Relaxed structures: Y2Pt3NiAl2

In Y2Pt3NiAl2, every Ni atom was replaced by Cu, Rh or Au. Each began in the structure of Y2Pt3NiAl2, and the atoms and the lattice relaxed within its symmetry.

Y2Pt3NiAl2 (P3m1), relaxed in PBEsol (our DFT code):
{"group": "P3m1", "cell": {"a": 4.264, "c": 9.016}, "sites": [["Al", "1c", "2/3", "1/3", 0.2483], ["Al", "1c", "2/3", "1/3", 0.7441], ["Ni", "1a", 0, 0, 0.3211], ["Pt", "1a", 0, 0, 0.6568], ["Pt", "1b", "1/3", "2/3", 0.175], ["Pt", "1b", "1/3", "2/3", 0.8282], ["Y", "1a", 0, 0, 0.9999], ["Y", "1b", "1/3", "2/3", 0.4921]]}

Y2Pt3NiAl2 (P3m1), relaxed in LDA (VASP):
{"group": "P3m1", "cell": {"a": 4.235, "c": 8.941}, "sites": [["Al", "1c", "2/3", "1/3", 0.2488], ["Al", "1c", "2/3", "1/3", 0.7439], ["Ni", "1a", 0, 0, 0.3224], ["Pt", "1a", 0, 0, 0.6553], ["Pt", "1b", "1/3", "2/3", 0.1742], ["Pt", "1b", "1/3", "2/3", 0.8291], ["Y", "1a", 0, 0, 0.0002], ["Y", "1b", "1/3", "2/3", 0.4916]]}

Y2Pt3NiAl2 (P3m1), relaxed in r2SCAN+rVV10 (our DFT code):
{"group": "P3m1", "cell": {"a": 4.262, "c": 9.131}, "sites": [["Al", "1c", "2/3", "1/3", 0.2481], ["Al", "1c", "2/3", "1/3", 0.7443], ["Ni", "1a", 0, 0, 0.3192], ["Pt", "1a", 0, 0, 0.6575], ["Pt", "1b", "1/3", "2/3", 0.177], ["Pt", "1b", "1/3", "2/3", 0.8274], ["Y", "1a", 0, 0, 0], ["Y", "1b", "1/3", "2/3", 0.492]]}

Y2Pt3CuAl2 (P3m1), relaxed in PBEsol (our DFT code):
{"group": "P3m1", "cell": {"a": 4.308, "c": 8.967}, "sites": [["Al", "1c", "2/3", "1/3", 0.2346], ["Al", "1c", "2/3", "1/3", 0.7463], ["Cu", "1a", 0, 0, 0.3238], ["Pt", "1a", 0, 0, 0.656], ["Pt", "1b", "1/3", "2/3", 0.1803], ["Pt", "1b", "1/3", "2/3", 0.8287], ["Y", "1a", 0, 0, 0.9969], ["Y", "1b", "1/3", "2/3", 0.4989]]}

Y2Pt3CuAl2 (P3m1), relaxed in LDA (VASP):
{"group": "P3m1", "cell": {"a": 4.281, "c": 8.885}, "sites": [["Al", "1c", "2/3", "1/3", 0.2348], ["Al", "1c", "2/3", "1/3", 0.7465], ["Cu", "1a", 0, 0, 0.3247], ["Pt", "1a", 0, 0, 0.6547], ["Pt", "1b", "1/3", "2/3", 0.1797], ["Pt", "1b", "1/3", "2/3", 0.8294], ["Y", "1a", 0, 0, 0.9973], ["Y", "1b", "1/3", "2/3", 0.4985]]}

Y2Pt3CuAl2 (P3m1), relaxed in r2SCAN+rVV10 (our DFT code):
{"group": "P3m1", "cell": {"a": 4.306, "c": 9.082}, "sites": [["Al", "1c", "2/3", "1/3", 0.2341], ["Al", "1c", "2/3", "1/3", 0.7463], ["Cu", "1a", 0, 0, 0.3221], ["Pt", "1a", 0, 0, 0.6564], ["Pt", "1b", "1/3", "2/3", 0.1824], ["Pt", "1b", "1/3", "2/3", 0.8279], ["Y", "1a", 0, 0, 0.9969], ["Y", "1b", "1/3", "2/3", 0.4994]]}

Y2Pt3RhAl2 (P3m1), relaxed in PBEsol (our DFT code):
{"group": "P3m1", "cell": {"a": 4.28, "c": 9.098}, "sites": [["Al", "1c", "2/3", "1/3", 0.2484], ["Al", "1c", "2/3", "1/3", 0.7442], ["Pt", "1a", 0, 0, 0.6618], ["Pt", "1b", "1/3", "2/3", 0.1644], ["Pt", "1b", "1/3", "2/3", 0.8283], ["Rh", "1a", 0, 0, 0.3292], ["Y", "1a", 0, 0, 0.9972], ["Y", "1b", "1/3", "2/3", 0.492]]}

Y2Pt3RhAl2 (P3m1), relaxed in LDA (VASP):
{"group": "P3m1", "cell": {"a": 4.254, "c": 9.027}, "sites": [["Al", "1c", "2/3", "1/3", 0.2487], ["Al", "1c", "2/3", "1/3", 0.7441], ["Pt", "1a", 0, 0, 0.6608], ["Pt", "1b", "1/3", "2/3", 0.1636], ["Pt", "1b", "1/3", "2/3", 0.8291], ["Rh", "1a", 0, 0, 0.3302], ["Y", "1a", 0, 0, 0.9973], ["Y", "1b", "1/3", "2/3", 0.4917]]}

Y2Pt3RhAl2 (P3m1), relaxed in r2SCAN+rVV10 (our DFT code):
{"group": "P3m1", "cell": {"a": 4.278, "c": 9.206}, "sites": [["Al", "1c", "2/3", "1/3", 0.2482], ["Al", "1c", "2/3", "1/3", 0.7442], ["Pt", "1a", 0, 0, 0.6622], ["Pt", "1b", "1/3", "2/3", 0.1654], ["Pt", "1b", "1/3", "2/3", 0.8275], ["Rh", "1a", 0, 0, 0.3289], ["Y", "1a", 0, 0, 0.9971], ["Y", "1b", "1/3", "2/3", 0.4919]]}

Y2Pt3AuAl2 (P3m1), relaxed in PBEsol (our DFT code):
{"group": "P3m1", "cell": {"a": 4.347, "c": 9.088}, "sites": [["Al", "1c", "2/3", "1/3", 0.2274], ["Al", "1c", "2/3", "1/3", 0.7484], ["Au", "1a", 0, 0, 0.3319], ["Pt", "1a", 0, 0, 0.6641], ["Pt", "1b", "1/3", "2/3", 0.1679], ["Pt", "1b", "1/3", "2/3", 0.8284], ["Y", "1a", 0, 0, 0.9938], ["Y", "1b", "1/3", "2/3", 0.5037]]}

Y2Pt3AuAl2 (P3m1), relaxed in LDA (VASP):
{"group": "P3m1", "cell": {"a": 4.32, "c": 9.016}, "sites": [["Al", "1c", "2/3", "1/3", 0.2278], ["Al", "1c", "2/3", "1/3", 0.7484], ["Au", "1a", 0, 0, 0.3322], ["Pt", "1a", 0, 0, 0.6633], ["Pt", "1b", "1/3", "2/3", 0.1674], ["Pt", "1b", "1/3", "2/3", 0.8291], ["Y", "1a", 0, 0, 0.9939], ["Y", "1b", "1/3", "2/3", 0.5034]]}

Y2Pt3AuAl2 (P3m1), relaxed in r2SCAN+rVV10 (our DFT code):
{"group": "P3m1", "cell": {"a": 4.346, "c": 9.19}, "sites": [["Al", "1c", "2/3", "1/3", 0.2279], ["Al", "1c", "2/3", "1/3", 0.7479], ["Au", "1a", 0, 0, 0.3314], ["Pt", "1a", 0, 0, 0.6644], ["Pt", "1b", "1/3", "2/3", 0.1686], ["Pt", "1b", "1/3", "2/3", 0.8275], ["Y", "1a", 0, 0, 0.9938], ["Y", "1b", "1/3", "2/3", 0.504]]}

Y2Pt3AuAl2 (P3m1), held on the lattice of Y2Pt3NiAl2, relaxed in r2SCAN (our DFT code):
{"group": "P3m1", "cell": {"a": 4.273, "c": 9.189}, "sites": [["Al", "1c", "2/3", "1/3", 0.2287], ["Al", "1c", "2/3", "1/3", 0.7479], ["Au", "1a", 0, 0, 0.3322], ["Pt", "1a", 0, 0, 0.6633], ["Pt", "1b", "1/3", "2/3", 0.1669], ["Pt", "1b", "1/3", "2/3", 0.8289], ["Y", "1a", 0, 0, 0.994], ["Y", "1b", "1/3", "2/3", 0.5036]]}

Y2Pt3AuAl2 (P3m1), held on the lattice of Y2Pt3NiAl2, relaxed in PBEsol (our DFT code):
{"group": "P3m1", "cell": {"a": 4.264, "c": 9.016}, "sites": [["Al", "1c", "2/3", "1/3", 0.2286], ["Al", "1c", "2/3", "1/3", 0.7483], ["Au", "1a", 0, 0, 0.3328], ["Pt", "1a", 0, 0, 0.6627], ["Pt", "1b", "1/3", "2/3", 0.1659], ["Pt", "1b", "1/3", "2/3", 0.8302], ["Y", "1a", 0, 0, 0.9941], ["Y", "1b", "1/3", "2/3", 0.503]]}

Y2Pt3AuAl2 (P3m1), held on the lattice of Y2Pt3NiAl2, relaxed in LDA (VASP):
{"group": "P3m1", "cell": {"a": 4.235, "c": 8.94}, "sites": [["Al", "1c", "2/3", "1/3", 0.2291], ["Al", "1c", "2/3", "1/3", 0.7483], ["Au", "1a", 0, 0, 0.3331], ["Pt", "1a", 0, 0, 0.662], ["Pt", "1b", "1/3", "2/3", 0.1653], ["Pt", "1b", "1/3", "2/3", 0.8309], ["Y", "1a", 0, 0, 0.9942], ["Y", "1b", "1/3", "2/3", 0.5027]]}

Y2Pt3AuAl2 (P3m1), held on the lattice of Y2Pt3NiAl2, relaxed in r2SCAN+rVV10 (our DFT code):
{"group": "P3m1", "cell": {"a": 4.262, "c": 9.132}, "sites": [["Al", "1c", "2/3", "1/3", 0.2291], ["Al", "1c", "2/3", "1/3", 0.7479], ["Au", "1a", 0, 0, 0.3324], ["Pt", "1a", 0, 0, 0.663], ["Pt", "1b", "1/3", "2/3", 0.1665], ["Pt", "1b", "1/3", "2/3", 0.8294], ["Y", "1a", 0, 0, 0.9941], ["Y", "1b", "1/3", "2/3", 0.5032]]}
